Relaxed structures: NaZnAs

One point defect at a time was put into strained NaZnAs: Zn vacancy; As-on-Zn antisite; Na-on-As antisite. The perfect cell has 24 atoms. Its lattice was held, and the atoms relaxed.

NaZnAs (P4/nmm), under +2.25% of biaxial strain in the (001) plane, relaxed in PBEsol (Quantum ESPRESSO):
{"group": "P4/nmm", "origin": 2, "cell": {"a": 4.217, "c": 6.945}, "sites": [["As", "2c", 0.25, 0.25, 0.2158], ["Na", "2c", 0.25, 0.25, 0.6505], ["Zn", "2a", 0.25, 0.75, 0]]}

A neutral Zn vacancy in NaZnAs (P4/nmm), under +2.25% of biaxial strain in the (001) plane, 24-atom cell, spin-polarized, relaxed in PBEsol (Quantum ESPRESSO):
{"group": "I-4m2", "cell": {"a": 8.434, "c": 13.89}, "sites": [["As", "8i", 0, 0.2504, 0.6063], ["As", "8i", 0, 0.2514, 0.107], ["Na", "8i", 0, 0.2413, 0.8283], ["Na", "8i", 0, 0.2564, 0.3242], ["Zn", "2b", 0, 0, 0.5], ["Zn", "4f", 0, 0.5, 0.0029], ["Zn", "8g", 0.2405, 0.2405, 0]]}

A neutral As-on-Zn antisite in NaZnAs (P4/nmm), under +2.25% of biaxial strain in the (001) plane, 24-atom cell, spin-polarized, relaxed in PBEsol (Quantum ESPRESSO):
{"group": "I-4m2", "cell": {"a": 8.434, "c": 13.89}, "sites": [["As", "2a", 0, 0, 0], ["As", "8i", 0, 0.2475, 0.6109], ["As", "8i", 0, 0.2634, 0.1059], ["Na", "8i", 0, 0.2474, 0.3231], ["Na", "8i", 0, 0.2496, 0.8267], ["Zn", "2b", 0, 0, 0.5], ["Zn", "4f", 0, 0.5, 0.5057], ["Zn", "8g", 0.2439, 0.2439, 0.5]]}

A neutral Na-on-As antisite in NaZnAs (P4/nmm), under +2.25% of biaxial strain in the (001) plane, 24-atom cell, spin-polarized, relaxed in PBEsol (Quantum ESPRESSO):
{"group": "I4mm", "cell": {"a": 8.434, "c": 13.89}, "sites": [["As", "2a", 0, 0, 0.5937], ["As", "4b", 0, 0.5, 0.1053], ["As", "8c", 0.249, 0.249, 0.8871], ["Na", "2a", 0, 0, 0.1579], ["Na", "2a", 0, 0, 0.3606], ["Na", "2a", 0, 0, 0.8228], ["Na", "4b", 0, 0.5, 0.3209], ["Na", "8c", 0.2315, 0.2315, 0.6704], ["Zn", "8d", 0, 0.2337, 0.0021], ["Zn", "8d", 0, 0.2642, 0.4935]]}
